Relaxed structures: TaSi6C7

The amount of N in TaSi6C7 was varied, by putting it in place of one C atom (site 2 of 7) in cells of 42 and 14 atoms. In each cell the atoms and the lattice relaxed.

TaSi6C7 (R3m), relaxed in r2SCAN:
{"group": "R3m", "cell": {"a": 3.116, "c": 54.396}, "sites": [["C", "3a", 0, 0, 0.1459], ["C", "3a", 0, 0, 0.2843], ["C", "3a", 0, 0, 0.4333], ["C", "3a", 0, 0, 0.5715], ["C", "3a", 0, 0, 0.7097], ["C", "3a", 0, 0, 0.8587], ["C", "3a", 0, 0, 0.9971], ["Si", "3a", 0, 0, 0.0322], ["Si", "3a", 0, 0, 0.1808], ["Si", "3a", 0, 0, 0.3192], ["Si", "3a", 0, 0, 0.468], ["Si", "3a", 0, 0, 0.6064], ["Si", "3a", 0, 0, 0.8936], ["Ta", "3a", 0, 0, 0.7493]]}

TaSi6C7 (R3m), relaxed in HSE03:
{"group": "R3m", "cell": {"a": 3.113, "c": 54.311}, "sites": [["C", "3a", 0, 0, 0.1459], ["C", "3a", 0, 0, 0.2843], ["C", "3a", 0, 0, 0.4333], ["C", "3a", 0, 0, 0.5715], ["C", "3a", 0, 0, 0.7097], ["C", "3a", 0, 0, 0.8587], ["C", "3a", 0, 0, 0.9971], ["Si", "3a", 0, 0, 0.0321], ["Si", "3a", 0, 0, 0.1808], ["Si", "3a", 0, 0, 0.3192], ["Si", "3a", 0, 0, 0.468], ["Si", "3a", 0, 0, 0.6064], ["Si", "3a", 0, 0, 0.8936], ["Ta", "3a", 0, 0, 0.7493]]}

TaSi6C7 (R3m), relaxed in HSE06:
{"group": "R3m", "cell": {"a": 3.112, "c": 54.28}, "sites": [["C", "3a", 0, 0, 0.1458], ["C", "3a", 0, 0, 0.2843], ["C", "3a", 0, 0, 0.4333], ["C", "3a", 0, 0, 0.5715], ["C", "3a", 0, 0, 0.7098], ["C", "3a", 0, 0, 0.8587], ["C", "3a", 0, 0, 0.9971], ["Si", "3a", 0, 0, 0.0321], ["Si", "3a", 0, 0, 0.1808], ["Si", "3a", 0, 0, 0.3192], ["Si", "3a", 0, 0, 0.468], ["Si", "3a", 0, 0, 0.6064], ["Si", "3a", 0, 0, 0.8936], ["Ta", "3a", 0, 0, 0.7493]]}

N substituting for C (site 2 of 7) in TaSi6C7 (R3m), 4.76% N, relaxed in r2SCAN:
42
Lattice="0 -5.3756 0 -4.6553 2.6878 0.0001 1.552 -0.896 -18.1757" pbc="T T T"
C -0.008 -3.588 -18.018
C -1.552 -0.887 -18.018
C -3.095 1.787 -18.018
Si -1.552 -2.685 -17.398
Si -3.106 -0.001 -17.398
Si 0.002 -0.001 -17.398
C -1.552 -2.686 -15.505
C -3.105 -0.001 -15.505
C 0.002 -0.001 -15.505
Si -3.104 -1.792 -14.886
Si 0 -1.792 -14.886
Si -1.552 0.896 -14.889
C -3.103 -1.792 -12.993
C 0 -1.792 -12.993
C -1.552 0.896 -12.995
Si 0 -3.584 -12.375
Si -1.552 -0.896 -12.375
Si -3.103 1.792 -12.375
C 0 -3.584 -10.481
C -1.552 -0.896 -10.481
C -3.103 1.792 -10.481
Si -1.551 -2.688 -9.863
Si -3.103 0 -9.863
Si 0 0 -9.863
C -1.55 -2.687 -7.969
C -3.103 -0.002 -7.969
C -0.001 0.001 -7.969
Si -3.103 -1.795 -7.351
Si 0.002 -1.791 -7.351
Si -1.554 0.897 -7.351
C -3.103 -1.812 -5.472
C 0.018 -1.782 -5.472
C -1.569 0.906 -5.472
Ta 0 -3.584 -4.527
Ta -1.552 -0.896 -4.527
Ta -3.103 1.792 -4.496
C 0 -3.584 -2.322
C -1.552 -0.896 -2.322
N -3.104 1.792 -2.248
Si -1.546 -2.684 -1.734
Si -3.104 -0.007 -1.734
Si -0.006 0.004 -1.734

N substituting for C (site 2 of 7) in TaSi6C7 (R3m), 4.76% N, relaxed in PBEsol:
42
Lattice="0.0002 -5.3695 -0.0003 -4.6504 2.6849 0.0005 1.5517 -0.8959 -18.1627" pbc="T T T"
C -0.008 -3.585 -18.008
C -1.55 -0.885 -18.008
C -3.092 1.785 -18.008
Si -1.55 -2.682 -17.389
Si -3.103 -0.002 -17.388
Si 0.003 -0.002 -17.389
C -1.549 -2.683 -15.496
C -3.102 -0.001 -15.495
C 0.003 -0.002 -15.496
Si -3.099 -1.79 -14.876
Si 0.001 -1.79 -14.877
Si -1.549 0.895 -14.881
C -3.099 -1.79 -12.983
C 0.001 -1.79 -12.983
C -1.549 0.894 -12.985
Si 0.001 -3.58 -12.367
Si -1.549 -0.895 -12.367
Si -3.099 1.789 -12.366
C 0.001 -3.58 -10.472
C -1.549 -0.895 -10.472
C -3.099 1.789 -10.47
Si -1.548 -2.685 -9.855
Si -3.099 -0.001 -9.854
Si 0.001 -0.001 -9.855
C -1.547 -2.685 -7.959
C -3.099 -0.003 -7.959
C 0 0 -7.959
Si -3.098 -1.794 -7.343
Si 0.005 -1.789 -7.344
Si -1.552 0.896 -7.342
C -3.097 -1.815 -5.459
C 0.023 -1.78 -5.459
C -1.569 0.906 -5.457
Ta 0.003 -3.582 -4.523
Ta -1.547 -0.896 -4.523
Ta -3.099 1.789 -4.481
C -0.002 -3.578 -2.332
C -1.552 -0.894 -2.332
N -3.101 1.791 -2.258
Si -1.546 -2.68 -1.735
Si -3.102 -0.006 -1.735
Si -0.007 0.004 -1.736

N substituting for C (site 2 of 7) in TaSi6C7 (R3m), 4.76% N, relaxed in HSE06:
42
Lattice="-0.0001 -5.3667 0 -4.6476 2.6833 0 1.5493 -0.8945 -18.1449" pbc="T T T"
C -0.009 -3.583 -17.987
C -1.549 -0.885 -17.987
C -3.09 1.784 -17.987
Si -1.549 -2.68 -17.368
Si -3.101 -0.002 -17.368
Si 0.003 -0.002 -17.368
C -1.549 -2.681 -15.479
C -3.1 -0.001 -15.479
C 0.002 -0.001 -15.479
Si -3.098 -1.789 -14.86
Si 0 -1.789 -14.86
Si -1.549 0.894 -14.864
C -3.098 -1.789 -12.971
C 0 -1.789 -12.971
C -1.549 0.894 -12.973
Si 0 -3.578 -12.354
Si -1.549 -0.894 -12.354
Si -3.098 1.789 -12.354
C 0 -3.578 -10.464
C -1.549 -0.894 -10.464
C -3.098 1.789 -10.464
Si -1.549 -2.683 -9.847
Si -3.098 0 -9.847
Si 0 0 -9.847
C -1.548 -2.683 -7.956
C -3.098 -0.002 -7.956
C -0.001 0.001 -7.956
Si -3.098 -1.791 -7.341
Si 0.002 -1.788 -7.341
Si -1.551 0.896 -7.341
C -3.098 -1.81 -5.461
C 0.019 -1.778 -5.461
C -1.568 0.905 -5.461
Ta 0 -3.578 -4.523
Ta -1.549 -0.895 -4.523
Ta -3.098 1.789 -4.486
C 0 -3.578 -2.318
C -1.549 -0.894 -2.318
N -3.099 1.789 -2.246
Si -1.544 -2.68 -1.73
Si -3.099 -0.006 -1.73
Si -0.005 0.003 -1.729

N substituting for C (site 2 of 7) in TaSi6C7 (R3m), 14.3% N, relaxed in r2SCAN:
14
Lattice="-3.0871 0 0 1.5435 -2.6735 0 1.5435 0.8912 18.1097" pbc="T T T"
C 0 0 0.106
Si 0 -1.782 0.744
C 0 -1.782 2.624
Si -1.544 -0.891 3.257
C -1.544 -0.891 5.138
Si 0 0 5.771
C 0 0 7.652
Si 0 -1.782 8.285
C 0 -1.782 10.165
Si 1.544 -0.891 10.794
C 1.544 -0.891 12.657
Ta 0 0 13.692
N 0 0 15.959
Si 0 -1.782 16.341

N substituting for C (site 2 of 7) in TaSi6C7 (R3m), 14.3% N, relaxed in PBEsol:
14
Lattice="-3.0821 0 0 1.5411 -2.6692 0 1.5411 0.8897 18.1236" pbc="T T T"
C 0 0 0.11
Si 0 -1.779 0.747
C 0 -1.779 2.628
Si -1.541 -0.89 3.261
C -1.541 -0.89 5.143
Si 0 0 5.776
C 0 0 7.658
Si 0 -1.779 8.291
C 0 -1.779 10.172
Si 1.541 -0.89 10.801
C 1.541 -0.89 12.669
Ta 0 0 13.699
N 0 0 15.951
Si 0 -1.779 16.365

N substituting for C (site 2 of 7) in TaSi6C7 (R3m), 14.3% N, relaxed in HSE03:
14
Lattice="-3.0818 0 0 1.5409 -2.669 0 1.5409 0.8897 18.0998" pbc="T T T"
C 0 0 0.109
Si 0 -1.779 0.747
C 0 -1.779 2.624
Si -1.541 -0.89 3.257
C -1.541 -0.89 5.135
Si 0 0 5.768
C 0 0 7.647
Si 0 -1.779 8.28
C 0 -1.779 10.157
Si 1.541 -0.89 10.785
C 1.541 -0.89 12.649
Ta 0 0 13.681
N 0 0 15.947
Si 0 -1.779 16.338

N substituting for C (site 2 of 7) in TaSi6C7 (R3m), 14.3% N, relaxed in HSE06:
14
Lattice="-3.081 0 0 1.5405 -2.6682 0 1.5405 0.8894 18.0845" pbc="T T T"
C 0 0 0.106
Si 0 -1.779 0.744
C 0 -1.779 2.621
Si -1.541 -0.889 3.254
C -1.541 -0.889 5.131
Si 0 0 5.763
C 0 0 7.641
Si 0 -1.779 8.274
C 0 -1.779 10.15
Si 1.541 -0.889 10.777
C 1.541 -0.889 12.64
Ta 0 0 13.672
N 0 0 15.935
Si 0 -1.779 16.32
